Relaxed structures: NbPtS2Se2

Sheets with different numbers of (100) layers were taken from layered NbPtS2Se2, stacked as in the bulk. Indices refer to the conventional cell of the ordered crystal (Pm). Each sheet stands free in vacuum, and its atoms and in-plane lattice relaxed.

NbPtS2Se2 (Pm), relaxed in rVV10:
{"group": "Pm", "cell": {"a": 5.93, "b": 3.576, "c": 6.035, "beta": 90.83}, "sites": [["Nb", "1b", 0.9778, 0.5, 0.5494], ["Pt", "1a", 0.9988, 0, 0.9689], ["S", "1a", 0.7065, 0, 0.6455], ["S", "1b", 0.7927, 0.5, 0.1578], ["Se", "1a", 0.2411, 0, 0.3391], ["Se", "1b", 0.2831, 0.5, 0.8394]]}

A sheet of NbPtS2Se2 (Pm), 1 layer, relaxed in r2SCAN+D3(BJ):
6
Lattice="5.9159 0 0 0 3.5138 0 0 0 16.419" pbc="T T F"
Se 4.9 1.757 6.494
Se 1.943 0 6.809
Pt 5.738 0 8.18
Nb 3.235 1.757 8.314
S 0.941 1.757 9.405
S 3.948 0 9.87

A sheet of NbPtS2Se2 (Pm), 1 layer, relaxed in rVV10:
6
Lattice="5.9753 0 0 0 3.5682 0 0 0 16.419" pbc="T T F"
Se 4.928 1.784 6.446
Se 1.989 0 6.775
Pt 5.785 0 8.186
Nb 3.286 1.784 8.332
S 0.964 1.784 9.424
S 3.961 0 9.909

A sheet of NbPtS2Se2 (Pm), 2 layers, relaxed in r2SCAN+D3(BJ):
12
Lattice="5.9247 0 0 0 3.5137 0 0 0 22.3473" pbc="T T F"
Se 4.885 1.757 6.479
Se 1.931 0 6.784
Pt 5.719 0 8.153
Nb 3.214 1.757 8.292
S 0.916 1.757 9.375
S 3.887 0 9.858
Se 5.052 1.757 12.471
Se 2.054 0 12.74
Pt 5.86 0 14.14
Nb 3.35 1.757 14.252
S 1.056 1.757 15.358
S 4.058 0 15.812

A sheet of NbPtS2Se2 (Pm), 2 layers, relaxed in rVV10:
12
Lattice="6.006 0 0 0 3.5694 0 0 0 22.3473" pbc="T T F"
Se 4.958 1.785 6.432
Se 2.013 0 6.742
Pt 5.807 0 8.138
Nb 3.292 1.785 8.299
S 0.95 1.785 9.383
S 3.907 0 9.901
Se 5.095 1.785 12.442
Se 2.087 0 12.711
Pt 5.915 0 14.154
Nb 3.395 1.785 14.273
S 1.069 1.785 15.382
S 4.07 0 15.855

A sheet of NbPtS2Se2 (Pm), 3 layers, relaxed in r2SCAN+D3(BJ):
18
Lattice="5.9273 0 0 0 3.5146 0 0 0 28.2755" pbc="T T F"
Se 4.898 1.757 6.476
Se 1.942 0 6.781
Pt 5.73 0 8.147
Nb 3.225 1.757 8.287
S 0.923 1.757 9.369
S 3.893 0 9.855
Se 5.034 1.757 12.456
Se 2.039 0 12.712
Pt 5.83 0 14.117
Nb 3.326 1.757 14.225
S 1.027 1.757 15.328
S 3.983 0 15.8
Se 5.134 1.757 18.406
Se 2.134 0 18.674
Pt 0.014 0 20.073
Nb 3.43 1.757 20.184
S 1.135 1.757 21.291
S 4.138 0 21.745

A sheet of NbPtS2Se2 (Pm), 3 layers, relaxed in rVV10:
18
Lattice="6.0155 0 0 0 3.5711 0 0 0 28.2755" pbc="T T F"
Se 4.984 1.786 6.434
Se 2.035 0 6.741
Pt 5.832 0 8.132
Nb 3.312 1.786 8.298
S 0.963 1.786 9.375
S 3.918 0 9.903
Se 5.113 1.786 12.422
Se 2.108 0 12.667
Pt 5.91 0 14.114
Nb 3.395 1.786 14.236
S 1.05 1.786 15.34
S 3.985 0 15.848
Se 5.178 1.786 18.378
Se 2.164 0 18.646
Pt 5.998 0 20.086
Nb 3.473 1.786 20.206
S 1.144 1.786 21.313
S 4.148 0 21.787

A sheet of NbPtS2Se2 (Pm), 5 layers, relaxed in r2SCAN+D3(BJ):
30
Lattice="5.9289 0 0 0 3.5153 0 0 0 40.132" pbc="T T F"
Se 4.906 1.758 6.477
Se 1.949 0 6.782
Pt 5.738 0 8.148
Nb 3.232 1.758 8.287
S 0.929 1.758 9.37
S 3.899 0 9.856
Se 5.036 1.758 12.452
Se 2.039 0 12.707
Pt 5.829 0 14.111
Nb 3.325 1.758 14.22
S 1.024 1.758 15.322
S 3.978 0 15.796
Se 5.124 1.758 18.385
Se 2.128 0 18.64
Pt 5.917 0 20.042
Nb 3.413 1.758 20.152
S 1.111 1.758 21.254
S 4.065 0 21.729
Se 5.21 1.758 24.318
Se 2.214 0 24.574
Pt 0.075 0 25.977
Nb 3.5 1.758 26.086
S 1.2 1.758 27.189
S 4.155 0 27.661
Se 5.302 1.758 30.265
Se 2.301 0 30.533
Pt 0.18 0 31.931
Nb 3.597 1.758 32.043
S 1.302 1.758 33.149
S 4.305 0 33.602

A sheet of NbPtS2Se2 (Pm), 5 layers, relaxed in rVV10:
30
Lattice="6.0225 0 0 0 3.5733 0 0 0 40.132" pbc="T T F"
Se 5.009 1.787 6.431
Se 2.057 0 6.738
Pt 5.86 0 8.128
Nb 3.336 1.787 8.293
S 0.986 1.787 9.37
S 3.947 0 9.895
Se 5.14 1.787 12.414
Se 2.129 0 12.661
Pt 5.94 0 14.105
Nb 3.419 1.787 14.226
S 1.074 1.787 15.329
S 4.017 0 15.836
Se 5.207 1.787 18.353
Se 2.195 0 18.602
Pt 6.007 0 20.043
Nb 3.485 1.787 20.165
S 1.139 1.787 21.269
S 4.081 0 21.775
Se 5.268 1.787 24.292
Se 2.257 0 24.539
Pt 0.045 0 25.982
Nb 3.547 1.787 26.103
S 1.202 1.787 27.208
S 4.144 0 27.712
Se 5.336 1.787 30.242
Se 2.319 0 30.51
Pt 0.136 0 31.948
Nb 3.629 1.787 32.068
S 1.298 1.787 33.173
S 4.307 0 33.647
